Relaxed structures: Zr4CSb2P

In Zr4CSb2P, every Zr atom was replaced by Ti, Nb or Ta. Each began in the structure of Zr4CSb2P, and the atoms and the lattice relaxed within its symmetry.

Zr4CSb2P (P-3m1), relaxed in PBEsol (our DFT code):
{"group": "P-3m1", "cell": {"a": 3.578, "c": 13.707}, "sites": [["C", "1a", 0, 0, 0], ["P", "1b", 0, 0, 0.5], ["Sb", "2d", "1/3", "2/3", 0.7582], ["Zr", "2d", "1/3", "2/3", 0.0861], ["Zr", "2d", "1/3", "2/3", 0.3936]]}

Zr4CSb2P (P-3m1), relaxed in rVV10 (VASP):
{"group": "P-3m1", "cell": {"a": 3.661, "c": 13.887}, "sites": [["C", "1a", 0, 0, 0], ["P", "1b", 0, 0, 0.5], ["Sb", "2d", "1/3", "2/3", 0.7581], ["Zr", "2d", "1/3", "2/3", 0.0858], ["Zr", "2d", "1/3", "2/3", 0.3938]]}

Zr4CSb2P (P-3m1), relaxed in OFR2 (VASP):
{"group": "P-3m1", "cell": {"a": 3.622, "c": 13.59}, "sites": [["C", "1a", 0, 0, 0], ["P", "1b", 0, 0, 0.5], ["Sb", "2d", "1/3", "2/3", 0.7579], ["Zr", "2d", "1/3", "2/3", 0.0874], ["Zr", "2d", "1/3", "2/3", 0.3927]]}

Zr4CSb2P (P-3m1), relaxed in LAK (VASP):
{"group": "P-3m1", "cell": {"a": 3.675, "c": 13.814}, "sites": [["C", "1a", 0, 0, 0], ["P", "1b", 0, 0, 0.5], ["Sb", "2d", "1/3", "2/3", 0.7575], ["Zr", "2d", "1/3", "2/3", 0.0867], ["Zr", "2d", "1/3", "2/3", 0.3936]]}

Zr4CSb2P (P-3m1), relaxed in HSE06 (our DFT code):
{"group": "P-3m1", "cell": {"a": 3.616, "c": 13.635}, "sites": [["C", "1a", 0, 0, 0], ["P", "1b", 0, 0, 0.5], ["Sb", "2d", "1/3", "2/3", 0.7576], ["Zr", "2d", "1/3", "2/3", 0.087], ["Zr", "2d", "1/3", "2/3", 0.393]]}

Zr4CSb2P (P-3m1), relaxed in LDA (SIESTA):
{"group": "P-3m1", "cell": {"a": 3.569, "c": 13.617}, "sites": [["C", "1a", 0, 0, 0], ["P", "1b", 0, 0, 0.5], ["Sb", "2d", "1/3", "2/3", 0.7581], ["Zr", "2d", "1/3", "2/3", 0.0861], ["Zr", "2d", "1/3", "2/3", 0.3939]]}

Ti4CSb2P (P-3m1), relaxed in rVV10 (VASP):
{"group": "P-3m1", "cell": {"a": 3.431, "c": 13.24}, "sites": [["C", "1a", 0, 0, 0], ["P", "1b", 0, 0, 0.5], ["Sb", "2d", "1/3", "2/3", 0.7594], ["Ti", "2d", "1/3", "2/3", 0.079], ["Ti", "2d", "1/3", "2/3", 0.3959]]}

Ti4CSb2P (P-3m1), relaxed in OFR2 (VASP):
{"group": "P-3m1", "cell": {"a": 3.395, "c": 12.97}, "sites": [["C", "1a", 0, 0, 0], ["P", "1b", 0, 0, 0.5], ["Sb", "2d", "1/3", "2/3", 0.7593], ["Ti", "2d", "1/3", "2/3", 0.0811], ["Ti", "2d", "1/3", "2/3", 0.3944]]}

Ti4CSb2P (P-3m1), relaxed in LAK (VASP):
{"group": "P-3m1", "cell": {"a": 3.435, "c": 13.16}, "sites": [["C", "1a", 0, 0, 0], ["P", "1b", 0, 0, 0.5], ["Sb", "2d", "1/3", "2/3", 0.7593], ["Ti", "2d", "1/3", "2/3", 0.0803], ["Ti", "2d", "1/3", "2/3", 0.3949]]}

Ti4CSb2P (P-3m1), relaxed in HSE06 (our DFT code):
{"group": "P-3m1", "cell": {"a": 3.381, "c": 12.966}, "sites": [["C", "1a", 0, 0, 0], ["P", "1b", 0, 0, 0.5], ["Sb", "2d", "1/3", "2/3", 0.7587], ["Ti", "2d", "1/3", "2/3", 0.0808], ["Ti", "2d", "1/3", "2/3", 0.3946]]}

Ti4CSb2P (P-3m1), relaxed in LDA (SIESTA):
{"group": "P-3m1", "cell": {"a": 3.344, "c": 12.973}, "sites": [["C", "1a", 0, 0, 0], ["P", "1b", 0, 0, 0.5], ["Sb", "2d", "1/3", "2/3", 0.7596], ["Ti", "2d", "1/3", "2/3", 0.0797], ["Ti", "2d", "1/3", "2/3", 0.3958]]}

Nb4CSb2P (P-3m1), relaxed in PBEsol (our DFT code):
{"group": "P-3m1", "cell": {"a": 3.462, "c": 13.086}, "sites": [["C", "1a", 0, 0, 0], ["Nb", "2d", "1/3", "2/3", 0.0787], ["Nb", "2d", "1/3", "2/3", 0.3985], ["P", "1b", 0, 0, 0.5], ["Sb", "2d", "1/3", "2/3", 0.7597]]}

Nb4CSb2P (P-3m1), relaxed in OFR2 (VASP):
{"group": "P-3m1", "cell": {"a": 3.499, "c": 12.964}, "sites": [["C", "1a", 0, 0, 0], ["Nb", "2d", "1/3", "2/3", 0.079], ["Nb", "2d", "1/3", "2/3", 0.3986], ["P", "1b", 0, 0, 0.5], ["Sb", "2d", "1/3", "2/3", 0.7594]]}

Nb4CSb2P (P-3m1), relaxed in LAK (VASP):
{"group": "P-3m1", "cell": {"a": 3.561, "c": 13.228}, "sites": [["C", "1a", 0, 0, 0], ["Nb", "2d", "1/3", "2/3", 0.0788], ["Nb", "2d", "1/3", "2/3", 0.3997], ["P", "1b", 0, 0, 0.5], ["Sb", "2d", "1/3", "2/3", 0.7587]]}

Nb4CSb2P (P-3m1), relaxed in HSE06 (our DFT code):
{"group": "P-3m1", "cell": {"a": 3.49, "c": 12.961}, "sites": [["C", "1a", 0, 0, 0], ["Nb", "2d", "1/3", "2/3", 0.0782], ["Nb", "2d", "1/3", "2/3", 0.3993], ["P", "1b", 0, 0, 0.5], ["Sb", "2d", "1/3", "2/3", 0.7587]]}

Ta4CSb2P (P-3m1), unstable to distortion according to a learned potential, relaxed in PBEsol (our DFT code):
{"group": "P-3m1", "cell": {"a": 3.467, "c": 12.993}, "sites": [["C", "1a", 0, 0, 0], ["P", "1b", 0, 0, 0.5], ["Sb", "2d", "1/3", "2/3", 0.7592], ["Ta", "2d", "1/3", "2/3", 0.0779], ["Ta", "2d", "1/3", "2/3", 0.3986]]}

Ta4CSb2P (P-3m1), unstable to distortion according to a learned potential, relaxed in OFR2 (VASP):
{"group": "P-3m1", "cell": {"a": 3.506, "c": 12.861}, "sites": [["C", "1a", 0, 0, 0], ["P", "1b", 0, 0, 0.5], ["Sb", "2d", "1/3", "2/3", 0.7586], ["Ta", "2d", "1/3", "2/3", 0.078], ["Ta", "2d", "1/3", "2/3", 0.399]]}

Ta4CSb2P (P-3m1), unstable to distortion according to a learned potential, relaxed in LAK (VASP):
{"group": "P-3m1", "cell": {"a": 3.542, "c": 13.093}, "sites": [["C", "1a", 0, 0, 0], ["P", "1b", 0, 0, 0.5], ["Sb", "2d", "1/3", "2/3", 0.7576], ["Ta", "2d", "1/3", "2/3", 0.0766], ["Ta", "2d", "1/3", "2/3", 0.4006]]}

Ta4CSb2P (P-3m1), unstable to distortion according to a learned potential, relaxed in HSE06 (our DFT code):
{"group": "P-3m1", "cell": {"a": 3.498, "c": 12.892}, "sites": [["C", "1a", 0, 0, 0], ["P", "1b", 0, 0, 0.5], ["Sb", "2d", "1/3", "2/3", 0.7581], ["Ta", "2d", "1/3", "2/3", 0.0777], ["Ta", "2d", "1/3", "2/3", 0.3994]]}

Nb4CSb2P (P-3m1), held on the lattice of Zr4CSb2P, relaxed in r2SCAN (our DFT code):
{"group": "P-3m1", "cell": {"a": 3.65, "c": 13.624}, "sites": [["C", "1a", 0, 0, 0], ["Nb", "2d", "1/3", "2/3", 0.0711], ["Nb", "2d", "1/3", "2/3", 0.4031], ["P", "1b", 0, 0, 0.5], ["Sb", "2d", "1/3", "2/3", 0.7533]]}

Nb4CSb2P (P-3m1), held on the lattice of Zr4CSb2P, relaxed in PBEsol (our DFT code):
{"group": "P-3m1", "cell": {"a": 3.578, "c": 13.707}, "sites": [["C", "1a", 0, 0, 0], ["Nb", "2d", "1/3", "2/3", 0.0727], ["Nb", "2d", "1/3", "2/3", 0.4026], ["P", "1b", 0, 0, 0.5], ["Sb", "2d", "1/3", "2/3", 0.7562]]}

Nb4CSb2P (P-3m1), held on the lattice of Zr4CSb2P, relaxed in OFR2 (VASP):
{"group": "P-3m1", "cell": {"a": 3.622, "c": 13.588}, "sites": [["C", "1a", 0, 0, 0], ["Nb", "2d", "1/3", "2/3", 0.0721], ["Nb", "2d", "1/3", "2/3", 0.4024], ["P", "1b", 0, 0, 0.5], ["Sb", "2d", "1/3", "2/3", 0.7547]]}

Nb4CSb2P (P-3m1), held on the lattice of Zr4CSb2P, relaxed in LAK (VASP):
{"group": "P-3m1", "cell": {"a": 3.675, "c": 13.816}, "sites": [["C", "1a", 0, 0, 0], ["Nb", "2d", "1/3", "2/3", 0.0714], ["Nb", "2d", "1/3", "2/3", 0.4032], ["P", "1b", 0, 0, 0.5], ["Sb", "2d", "1/3", "2/3", 0.7529]]}

Nb4CSb2P (P-3m1), held on the lattice of Zr4CSb2P, relaxed in HSE06 (our DFT code):
{"group": "P-3m1", "cell": {"a": 3.618, "c": 13.622}, "sites": [["C", "1a", 0, 0, 0], ["Nb", "2d", "1/3", "2/3", 0.0705], ["Nb", "2d", "1/3", "2/3", 0.4035], ["P", "1b", 0, 0, 0.5], ["Sb", "2d", "1/3", "2/3", 0.752]]}
